Relaxed structures: Sn3PtSe8

Sheets with different numbers of layers were taken from layered Sn3PtSe8, stacked as in the bulk. Each sheet stands free in vacuum, and its atoms and in-plane lattice relaxed.

Sn3PtSe8 (C2/m), relaxed in rev-vdW-DF2 (Quantum ESPRESSO):
{"group": "C2/m", "cell": {"a": 11.838, "b": 7.682, "c": 8.857, "beta": 131.35}, "sites": [["Pt", "2c", 0, 0, 0.5], ["Se", "4i", 0.0294, 0, 0.8129], ["Se", "4i", 0.0321, 0.5, 0.8353], ["Se", "8j", 0.2023, 0.2328, 0.6536], ["Sn", "2d", 0, 0.5, 0.5], ["Sn", "4e", 0.25, 0.25, 0]]}

A sheet of Sn3PtSe8 (C2/m), 1 layer, relaxed in rev-vdW-DF2 (Quantum ESPRESSO):
12
Lattice="7.6279 -0.0017 0 -3.8127 6.6068 0 0 0 16.2103" pbc="T T F"
Se 0.982 3.838 6.482
Se 3.018 0.609 6.612
Se 6.572 0.608 6.612
Se 4.795 3.687 6.612
Sn 0.981 1.636 8.105
Pt 4.795 1.635 8.105
Sn -0.925 4.939 8.105
Sn 2.889 4.938 8.105
Se -1.056 2.662 9.599
Se 3.018 2.661 9.599
Se 0.982 6.189 9.599
Se -2.832 6.04 9.728

A sheet of Sn3PtSe8 (C2/m), 2 layers, relaxed in rev-vdW-DF2 (Quantum ESPRESSO):
24
Lattice="7.654 -0.0013 0 -3.8253 6.6295 0 0 0 22.0989" pbc="T T F"
Se 1.009 3.837 6.471
Se 3.047 0.615 6.611
Se 6.592 0.612 6.614
Se 4.819 3.682 6.611
Sn 0.997 1.634 8.094
Pt 4.824 1.633 8.118
Sn -0.91 4.946 8.08
Sn 2.911 4.948 8.094
Se -1.039 2.672 9.591
Se 3.028 2.671 9.611
Se 0.995 6.194 9.591
Se -2.819 6.048 9.701
Se 6.757 0.517 12.398
Se 2.943 0.372 12.508
Se 0.91 3.894 12.488
Se 4.977 3.893 12.508
Sn 1.027 1.617 14.004
Sn 4.848 1.619 14.019
Pt -0.886 4.932 13.981
Sn 2.941 4.931 14.004
Se -0.881 2.883 15.488
Se -2.654 5.953 15.484
Se 0.891 5.95 15.488
Se 2.93 2.728 15.628
